Computed properties of CsK3Mg2Pb2 (Pm)

The starting structure is a calculated one from the Open Quantum Materials Database.

r2SCAN: meta-GGA DFT (our DFT code), gave the structure
PBEsol: plane-wave DFT (our DFT code), relaxed for itself
PET-OMat-S: machine-learned potential, relaxed for itself
HSE06: hybrid DFT (our DFT code), relaxed for itself

Computing times, on virtual CPUs of a shared AMD EPYC server
Method | k-points | One run
r2SCAN (our DFT code) | 5×6×5 | 3.6 min on 1 CPU
r2SCAN (VASP) | 5×6×5 | not given
PBEsol (our DFT code) | 5×6×5 | 1.7 min on 1 CPU
r2SCAN+rVV10 (our DFT code) | 5×6×5 | 69 s on 2 CPUs
TASK (VASP) | 5×6×5 | not given
HSE06 (our DFT code) | 2×2×2 | 67 s on 1 CPU
HSE06 (VASP) | 2×2×2 | not given
PET-OMat-S | n/a | under 1 s on 1 CPU
One run is the wall time to compute the 8-atom cell from scratch, at fixed geometry with those k-points, plus any analysis of its bands, orbitals and charges, which differs between methods. Semilocal runs correct the energies, forces and stresses of HSE06 (our DFT code) and HSE06 (VASP) for a coarse k-mesh, and a single run's time leaves them out.

The density of states is a broadened average over interpolated bands, and can be 20% or more from the value at the Fermi level itself.

{"space_group": "Pm (No. 6)", "abc_angstrom": [7.105, 6.631, 7.438], "angles": [90, 104.13, 90], "sites": [["Mg", "2c", 0.5425, 0.2508, 0.1907], ["K", "1a", 0.3444, 0, 0.6636], ["K", "1b", 0.0795, 0.5, 0.3808], ["K", "1b", 0.7282, 0.5, 0.7112], ["Cs", "1a", 0.9953, 0, 0.9964], ["Pb", "1a", 0.7828, 0, 0.4599], ["Pb", "1b", 0.2947, 0.5, 0.9254]]}

Property | Method and value
Formation energy (eV/atom) | r2SCAN gives −0.233, PBEsol gives −0.130, PET-OMat-S gives −0.130, HSE06 gives −0.164
Bulk modulus (GPa) | PBEsol gives 12, PET-OMat-S gives 10
Density of states within 0.4 eV of E_F (states/eV per atom) | PBEsol gives 0.49
Shear modulus (GPa) | PBEsol gives 7, PET-OMat-S gives 6

Local-orbital PBEsol in the program CP2K has no result, as it failed a test of convergence.

At 0 K, PBEsol finds no imaginary vibration at the zone centre.